TaNb3Fe4Co4Ga4 (P-43m)

This crystal was modelled from NbFeCoGa (F-43m) by replacing 25% of the Nb by Ta in an ordered pattern.

VASP relaxed the cell in PBEsol, with PBE PAW potentials (Fe, Co, Ga_d, Nb_sv, Ta_pv), a 450 eV cutoff, Gaussian smearing of 0.1 eV.

Computing times, on virtual CPUs of a shared Intel Xeon server
Method | k-points | One run
PBEsol (VASP) | 6×6×6 | not given
PBEsol+DMFT (w2dynamics) | 8×8×8 | 15 min on 16 CPUs
One run is the wall time to compute the 16-atom cell from scratch, at fixed geometry with those k-points, plus any analysis of its bands, orbitals and charges, which differs between methods. DMFT's k-points and times are for primitive cells, which can have fewer atoms, and one run covers its bands and all the iterations of its loop.

The orbital moments come from the runs for the magnetic anisotropy, which add spin-orbit coupling to each method's collinear density on a finer k-mesh than the one listed (in the first method, 8×8×8), with the spins along a cube axis. The element is Co. Such a moment is a mean over its atoms, is positive along an atom's spin, and counts only what lies near the atom, in a way that differs between programs. In tests, PBEsol's were about right for Ni, but 25 to 40% below the measured ones for Fe and Co. Bulk TaNb3Fe4Co4Ga4 was computed with parallel spins. At its relaxed geometry under PBEsol, the lower of two antiparallel starts ends within 15 meV per magnetic atom, so the true order is left open.

data_TaNb3Fe4Co4Ga4
_symmetry_space_group_name_H-M 'P-43m'
_symmetry_Int_Tables_number 215
_cell_length_a 5.86
_cell_length_b 5.86
_cell_length_c 5.86
_cell_angle_alpha 90
_cell_angle_beta 90
_cell_angle_gamma 90
loop_
_atom_site_label
_atom_site_fract_x
_atom_site_fract_y
_atom_site_fract_z
Fe1 0.2501 0.2501 0.7499
Co1 0.2496 0.2496 0.2496
Ga1 0.5 0.5 0.5
Ga2 0 0 0.5
Ta1 0 0 0
Nb1 0 0.5 0.5

Property | PBEsol
Formation energy (eV/atom) | −0.338
Spin moment per atom (μB) | 0.25
Volume per atom (Å³) | 12.58
Orbital moment of the most magnetic element (μB) | 0.014

It has no band gap in PBEsol, and the states at the Fermi level are mainly Co d and Fe d. Dynamical mean-field theory (PBEsol+DMFT in w2dynamics; U = 7.3 eV and J = 0.88 eV on Co d; U = 6.6 eV and J = 0.82 eV on Fe d; U = 3 eV and J = 0.48 eV on Nb d) describes the paramagnet at 600 K. Such results depend on U and J. The paramagnet is a metal whose quasiparticles are damped, so its mass enhancement is rough. It has a mass enhancement of 1.9 and no large unscreened d moment.